Crystal record: Lu2AsBi (P4/nmm)

Lu2AsBi was built from La2NBi (P4/nmm) by replacing La by Lu, then replacing N by As.

Method
We optimised the atoms and lattice with plane-wave r2SCAN in our DFT code, keeping the symmetry. For comparison we relaxed it with the hybrid HSE06 (our DFT code), PBEsol (our DFT code) and the machine-learned potential MACE-MPA-0.

Computing times, on virtual CPUs of a shared AMD EPYC server
Method | k-points | One run
r2SCAN (our DFT code) | 8×8×4 | 96 s on 1 CPU
PBEsol (our DFT code) | 8×8×4 | 66 s on 1 CPU
r2SCAN+SOC (our DFT code) | 8×8×4 | 1.8 min on 4 CPUs
HSE06 (our DFT code) | 8×8×4 | 57 s on 12 CPUs
MACE-MPA-0 | n/a | under 1 s on 1 CPU
One run is the wall time to compute the 8-atom cell from scratch, at fixed geometry with those k-points, plus any analysis of its bands, orbitals and charges, which differs between methods.

A machine-learned potential finds that this structure, once disturbed, distorts and gains at least 163 meV per atom.

Structure
{"space_group": "P4/nmm (No. 129, origin choice 1)", "abc_angstrom": [4.877, 4.877, 10.108], "angles": [90, 90, 90], "sites": [["As", "2c", 0.5, 0, 0.1136], ["Lu", "2a", 0, 0, 0], ["Lu", "2c", 0.5, 0, 0.3818], ["Bi", "2c", 0, 0.5, 0.3202]]}

Properties
Formation energy (eV/atom): r2SCAN gives −0.864, HSE06 gives −0.876, PBEsol gives −0.672, MACE-MPA-0 gives −0.695
Volume per atom (Å³): r2SCAN gives 30.06, HSE06 gives 30.28, PBEsol gives 28.60, MACE-MPA-0 gives 29.76
Highest TO phonon at Γ (cm⁻¹): HSE06 gives 220, PBEsol gives 222, MACE-MPA-0 gives 219

It has no band gap in r2SCAN. It has none in HSE06 either. The hybrid B3LYP+SOC in our DFT code has no result, as its electronic state failed the program's own checks. The hybrid B3LYP in the program VASP has no result, as it ends with partly filled bands, in which exact exchange at long range can trap a run.

Stability
At 0 K, r2SCAN finds it unstable against strain.